Relaxed structures: AgPt3Au2

Films of AgPt3Au2 with (100) faces were cut to different thicknesses. Each has the bulk's composition, and bare surfaces. Indices refer to the conventional cell of the ordered crystal (C2). On the cubic axes of the simpler crystal in which Au, Pt and Ag aren't told apart, (100) is of the type {111}. The in-plane lattice was held at the bulk's, and all atoms relaxed.

The (100) surface of AgPt3Au2 (C2), 4.6 Å film, relaxed in r2SCAN:
12
Lattice="8.5642 0 0 0 4.8585 0 0 0 15.3201" pbc="T T F"
Au 5.714 3.211 6.235
Ag 7.207 0.811 6.259
Au 4.176 0.843 6.391
Pt 1.445 0.829 6.676
Pt 0.113 3.265 6.685
Pt 2.756 3.26 6.661
Pt 5.727 1.483 8.644
Pt 4.395 3.906 8.635
Pt 7.038 3.912 8.659
Au 8.458 1.47 8.929
Ag 2.925 1.501 9.061
Au 1.432 3.96 9.085

The (100) surface of AgPt3Au2 (C2), 4.6 Å film, relaxed in PBEsol:
12
Lattice="8.4906 0 0 0 4.8321 0 0 0 15.3201" pbc="T T F"
Ag 7.139 0.791 6.3
Au 5.664 3.181 6.275
Au 4.149 0.816 6.407
Pt 1.43 0.805 6.674
Pt 0.103 3.227 6.676
Pt 2.743 3.221 6.656
Pt 5.675 1.495 8.646
Pt 4.348 3.905 8.645
Pt 6.988 3.911 8.664
Au 8.394 1.484 8.913
Ag 2.894 1.509 9.02
Au 1.418 3.951 9.046

The (100) surface of AgPt3Au2 (C2), 7.0 Å film, relaxed in r2SCAN:
18
Lattice="8.5642 0 0 0 4.8585 0 0 0 17.6402" pbc="T T F"
Ag 7.163 0.821 6.344
Au 4.218 0.828 6.383
Au 5.692 3.238 6.429
Pt 1.442 0.837 6.473
Pt 2.771 3.271 6.509
Pt 0.083 3.27 6.575
Ag 2.902 1.542 8.82
Pt 5.719 1.542 8.82
Au 8.515 1.542 8.82
Au 1.476 3.971 8.82
Pt 4.387 3.971 8.82
Pt 7.06 3.971 8.82
Pt 0.083 4.672 11.065
Pt 2.771 4.671 11.131
Pt 1.442 2.247 11.167
Au 5.692 4.704 11.211
Au 4.218 2.255 11.257
Ag 7.163 2.262 11.296

The (100) surface of AgPt3Au2 (C2), 7.0 Å film, relaxed in PBEsol:
18
Lattice="8.4906 0 0 0 4.8321 0 0 0 17.6402" pbc="T T F"
Au 4.188 0.798 6.424
Ag 7.102 0.791 6.384
Pt 1.427 0.805 6.497
Pt 2.762 3.226 6.535
Au 5.651 3.197 6.461
Pt 0.075 3.224 6.583
Ag 2.866 1.533 8.82
Pt 5.663 1.533 8.82
Au 8.442 1.533 8.82
Au 1.449 3.949 8.82
Pt 4.333 3.949 8.82
Pt 7.008 3.949 8.82
Pt 1.427 2.261 11.143
Pt 0.075 4.675 11.057
Pt 2.762 4.672 11.105
Au 4.188 2.269 11.216
Au 5.651 4.702 11.179
Ag 7.102 2.275 11.256

The (100) surface of AgPt3Au2 (C2), 9.3 Å film, relaxed in r2SCAN:
24
Lattice="8.5642 0 0 0 4.8585 0 0 0 19.9602" pbc="T T F"
Ag 7.18 0.797 6.283
Au 4.195 0.798 6.369
Au 5.687 3.213 6.379
Pt 1.437 0.795 6.522
Pt 0.106 3.241 6.597
Pt 2.77 3.238 6.558
Pt 5.716 1.523 8.701
Pt 7.09 3.96 8.716
Au 8.527 1.502 8.821
Pt 4.345 3.957 8.75
Ag 2.878 1.522 8.857
Au 1.454 3.964 8.937
Au 5.736 4.748 11.023
Ag 7.16 2.333 11.103
Au 4.245 2.352 11.139
Pt 0.063 4.756 11.21
Pt 2.808 4.753 11.244
Pt 1.434 2.331 11.259
Pt 4.388 0.613 13.363
Pt 7.052 0.616 13.402
Pt 5.719 3.059 13.438
Au 1.405 0.641 13.581
Au 8.478 3.056 13.592
Ag 2.898 3.058 13.677

The (100) surface of AgPt3Au2 (C2), 9.3 Å film, relaxed in PBEsol:
24
Lattice="8.4906 0 0 0 4.8321 0 0 0 19.9602" pbc="T T F"
Ag 7.115 0.786 6.349
Au 4.17 0.787 6.421
Au 5.646 3.193 6.436
Pt 1.423 0.785 6.551
Pt 0.094 3.214 6.615
Pt 2.756 3.212 6.585
Pt 5.662 1.523 8.732
Pt 7.039 3.947 8.749
Au 8.458 1.505 8.834
Pt 4.295 3.944 8.777
Ag 2.848 1.52 8.863
Au 1.437 3.947 8.928
Au 5.682 4.718 11.032
Au 4.213 2.328 11.126
Ag 7.093 2.314 11.098
Pt 1.417 2.311 11.228
Pt 0.049 4.721 11.183
Pt 2.794 4.719 11.211
Pt 4.34 0.62 13.345
Pt 7.001 0.622 13.375
Pt 5.669 3.048 13.409
Au 1.401 0.64 13.524
Au 8.415 3.047 13.539
Ag 2.87 3.047 13.611
